Relaxed structures: Sr3AuSn3

One point defect at a time was put into Sr3AuSn3: Sn vacancy (next to 2 Sn); Au-on-Sn antisite (next to 2 Sn). The perfect cell has 28 atoms. Its lattice was held, and the atoms relaxed.

A neutral Sn vacancy (next to 2 Sn) in Sr3AuSn3 (P-1), 28-atom cell, relaxed in r2SCAN:
27
Lattice="-5.9051 2.4573 0.018 5.9051 7.3718 -0.018 -0.2749 2.4572 -15.0358" pbc="T T T"
Sn 0.665 4.921 -13.896
Sn 0.522 9.838 -13.903
Sr -1.868 7.357 -13.77
Sr 3.999 9.844 -13.777
Sr -4.562 4.875 -11.506
Sn -1.064 4.916 -11.497
Sr 1.341 7.412 -11.541
Sn -1.109 9.822 -11.463
Sr -1.919 2.465 -9.237
Au 0.567 4.912 -9.166
Sr -1.925 7.36 -9.242
Au 0.523 9.827 -9.139
Sn -4.466 4.904 -8.065
Sn 1.461 7.378 -8.127
Sn -1.675 4.911 -6.959
Sn 4.255 7.372 -6.997
Au -0.783 2.453 -5.864
Au -0.767 7.373 -5.921
Sr 1.677 4.942 -5.782
Sr 1.678 9.797 -5.764
Sr -1.593 4.897 -3.583
Sr 4.289 7.386 -3.606
Sn 0.874 2.461 -3.511
Sn 0.749 7.365 -3.499
Sr -4.357 2.367 -1.182
Sr 1.484 5.014 -1.211
Sn -0.93 2.463 -1.146

A neutral Sn vacancy (next to 2 Sn) in Sr3AuSn3 (P-1), 28-atom cell, relaxed in PBEsol:
27
Lattice="-5.8321 2.4286 -0.0004 5.8326 7.287 0.0003 -0.3176 2.4291 -14.8465" pbc="T T T"
Sn 0.473 9.728 -13.752
Sn 0.621 4.864 -13.72
Sr -1.888 7.279 -13.62
Sr 3.895 9.729 -13.609
Sr -4.555 4.822 -11.376
Sr 1.272 7.326 -11.389
Sn -1.113 4.859 -11.349
Sn -1.152 9.709 -11.323
Sr -1.971 2.433 -9.138
Sr -1.98 7.279 -9.141
Au 0.481 4.855 -9.035
Au 0.46 9.714 -9.024
Sn -4.476 4.848 -7.959
Sn 1.374 7.29 -7.997
Sn -1.642 4.853 -6.888
Sn 4.206 7.29 -6.899
Au -0.75 2.425 -5.8
Au -0.741 7.287 -5.846
Sr 1.68 4.884 -5.689
Sr 1.681 9.685 -5.671
Sn 0.873 2.431 -3.476
Sr -1.566 4.841 -3.53
Sr 4.233 7.301 -3.53
Sn 0.744 7.28 -3.438
Sr -4.295 2.355 -1.184
Sr 1.524 4.934 -1.194
Sn -0.924 2.439 -1.134

A neutral Au-on-Sn antisite (next to 2 Sn) in Sr3AuSn3 (P-1), 28-atom cell, relaxed in r2SCAN:
28
Lattice="-5.9051 2.4573 0.018 5.9051 7.3718 -0.018 -0.2749 2.4572 -15.0358" pbc="T T T"
Sn 0.628 4.918 -13.885
Sr -1.872 7.438 -13.888
Sn 0.567 9.825 -13.88
Sr 4 9.765 -13.885
Sr -4.583 4.9 -11.522
Sn -1.123 4.911 -11.528
Sr 1.317 7.383 -11.529
Sn -1.117 9.831 -11.462
Sr -1.937 2.469 -9.231
Au 0.54 4.912 -9.198
Sr -1.945 7.358 -9.236
Au 0.511 9.828 -9.139
Sn -4.48 4.909 -8.08
Sn 1.43 7.372 -8.112
Sn -1.722 4.91 -6.917
Sn 4.203 7.377 -6.941
Au -0.774 7.371 -5.913
Au -0.82 2.457 -5.841
Sr 1.642 4.921 -5.79
Sr 1.659 9.821 -5.764
Sn 0.84 2.465 -3.518
Sr -1.596 4.974 -3.48
Sr 4.297 7.311 -3.507
Sn 0.804 7.363 -3.53
Sr -4.332 2.431 -1.178
Sn -0.929 2.472 -1.152
Sr 1.705 4.937 -1.204
Au -0.763 7.378 -1.189

A neutral Au-on-Sn antisite (next to 2 Sn) in Sr3AuSn3 (P-1), 28-atom cell, relaxed in PBEsol:
28
Lattice="-5.8321 2.4286 -0.0004 5.8326 7.287 0.0003 -0.3176 2.4291 -14.8465" pbc="T T T"
Sn 0.579 4.862 -13.708
Sr -1.896 7.362 -13.729
Sr 3.901 9.645 -13.705
Sn 0.531 9.713 -13.704
Sr -4.58 4.848 -11.384
Sn -1.173 4.854 -11.376
Sr 1.247 7.295 -11.377
Sn -1.161 9.718 -11.315
Sr -1.999 2.439 -9.138
Au 0.441 4.855 -9.053
Sr -2.004 7.275 -9.139
Au 0.433 9.713 -9.008
Sn -4.497 4.852 -7.965
Sn 1.35 7.284 -7.989
Sn -1.672 4.853 -6.861
Sn 4.173 7.294 -6.858
Au -0.772 2.43 -5.791
Au -0.742 7.286 -5.848
Sr 1.661 4.865 -5.698
Sr 1.677 9.707 -5.673
Sn 0.839 2.437 -3.484
Sn 0.813 7.277 -3.492
Sr -1.571 4.924 -3.437
Sr 4.247 7.22 -3.444
Sr -4.28 2.4 -1.178
Sr 1.701 4.882 -1.182
Au -0.76 7.29 -1.175
Sn -0.924 2.446 -1.142
